Relaxed structures: TiCu2Al

In TiCu2Al, every Ti atom was replaced by Nb, Mo or Hf. Each began in the structure of TiCu2Al, and the atoms and the lattice relaxed within its symmetry.

TiCu2Al (P63/mmc), relaxed in r2SCAN+D3(BJ)-ATM:
{"group": "P6_3/mmc", "cell": {"a": 4.091, "c": 7.558}, "sites": [["Al", "2a", 0, 0, 0], ["Cu", "4f", "1/3", "2/3", 0.5887], ["Ti", "2c", "1/3", "2/3", 0.25]]}

NbCu2Al (P63/mmc), relaxed in r2SCAN+D3(BJ)-ATM:
{"group": "P6_3/mmc", "cell": {"a": 4.076, "c": 7.82}, "sites": [["Al", "2a", 0, 0, 0], ["Cu", "4f", "1/3", "2/3", 0.5925], ["Nb", "2c", "1/3", "2/3", 0.25]]}

MoCu2Al (P63/mmc), spin-polarized, relaxed in PBEsol:
{"group": "P6_3/mmc", "cell": {"a": 4.041, "c": 7.643}, "sites": [["Al", "2a", 0, 0, 0], ["Cu", "4f", "1/3", "2/3", 0.5932], ["Mo", "2c", "1/3", "2/3", 0.25]]}

MoCu2Al (P63/mmc), spin-polarized, relaxed in r2SCAN+D3(BJ)-ATM:
{"group": "P6_3/mmc", "cell": {"a": 4.041, "c": 7.694}, "sites": [["Al", "2a", 0, 0, 0], ["Cu", "4f", "1/3", "2/3", 0.5933], ["Mo", "2c", "1/3", "2/3", 0.25]]}

HfCu2Al (P63/mmc), held on the lattice of TiCu2Al, relaxed in r2SCAN:
{"group": "P6_3/mmc", "cell": {"a": 4.107, "c": 7.588}, "sites": [["Al", "2a", 0, 0, 0], ["Cu", "4f", "1/3", "2/3", 0.5891], ["Hf", "2c", "1/3", "2/3", 0.25]]}

HfCu2Al (P63/mmc), held on the lattice of TiCu2Al, relaxed in PBEsol:
{"group": "P6_3/mmc", "cell": {"a": 4.094, "c": 7.546}, "sites": [["Al", "2a", 0, 0, 0], ["Cu", "4f", "1/3", "2/3", 0.5894], ["Hf", "2c", "1/3", "2/3", 0.25]]}

HfCu2Al (P63/mmc), held on the lattice of TiCu2Al, relaxed in r2SCAN+D3(BJ)-ATM:
{"group": "P6_3/mmc", "cell": {"a": 4.091, "c": 7.558}, "sites": [["Al", "2a", 0, 0, 0], ["Cu", "4f", "1/3", "2/3", 0.5891], ["Hf", "2c", "1/3", "2/3", 0.25]]}
